Relaxed structures: CaMg2Sb2

In CaMg2Sb2, every Ca atom was replaced by Sr or Ba. Each began in the structure of CaMg2Sb2, and the atoms and the lattice relaxed within its symmetry.

CaMg2Sb2 (P-3m1), relaxed in rev-vdW-DF2 (CP2K):
{"group": "P-3m1", "cell": {"a": 4.696, "c": 7.607}, "sites": [["Ca", "1a", 0, 0, 0], ["Mg", "2d", "1/3", "2/3", 0.6304], ["Sb", "2d", "1/3", "2/3", 0.2409]]}

SrMg2Sb2 (P-3m1), relaxed in LDA (Quantum ESPRESSO):
{"group": "P-3m1", "cell": {"a": 4.641, "c": 7.644}, "sites": [["Mg", "2d", "1/3", "2/3", 0.6289], ["Sb", "2d", "1/3", "2/3", 0.2534], ["Sr", "1a", 0, 0, 0]]}

SrMg2Sb2 (P-3m1), relaxed in rev-vdW-DF2 (CP2K):
{"group": "P-3m1", "cell": {"a": 4.771, "c": 7.854}, "sites": [["Mg", "2d", "1/3", "2/3", 0.633], ["Sb", "2d", "1/3", "2/3", 0.2534], ["Sr", "1a", 0, 0, 0]]}

BaMg2Sb2 (P-3m1), relaxed in rev-vdW-DF2 (CP2K):
{"group": "P-3m1", "cell": {"a": 4.843, "c": 8.19}, "sites": [["Ba", "1a", 0, 0, 0], ["Mg", "2d", "1/3", "2/3", 0.6274], ["Sb", "2d", "1/3", "2/3", 0.2658]]}

SrMg2Sb2 (P-3m1), held on the lattice of CaMg2Sb2, relaxed in LDA (Quantum ESPRESSO):
{"group": "P-3m1", "cell": {"a": 4.58, "c": 7.349}, "sites": [["Mg", "2d", "1/3", "2/3", 0.6316], ["Sb", "2d", "1/3", "2/3", 0.2493], ["Sr", "1a", 0, 0, 0]]}

SrMg2Sb2 (P-3m1), held on the lattice of CaMg2Sb2, relaxed in r2SCAN (VASP):
{"group": "P-3m1", "cell": {"a": 4.661, "c": 7.58}, "sites": [["Mg", "2d", "1/3", "2/3", 0.6297], ["Sb", "2d", "1/3", "2/3", 0.2544], ["Sr", "1a", 0, 0, 0]]}

SrMg2Sb2 (P-3m1), held on the lattice of CaMg2Sb2, relaxed in rev-vdW-DF2 (CP2K):
{"group": "P-3m1", "cell": {"a": 4.696, "c": 7.606}, "sites": [["Mg", "2d", "1/3", "2/3", 0.6304], ["Sb", "2d", "1/3", "2/3", 0.2499], ["Sr", "1a", 0, 0, 0]]}
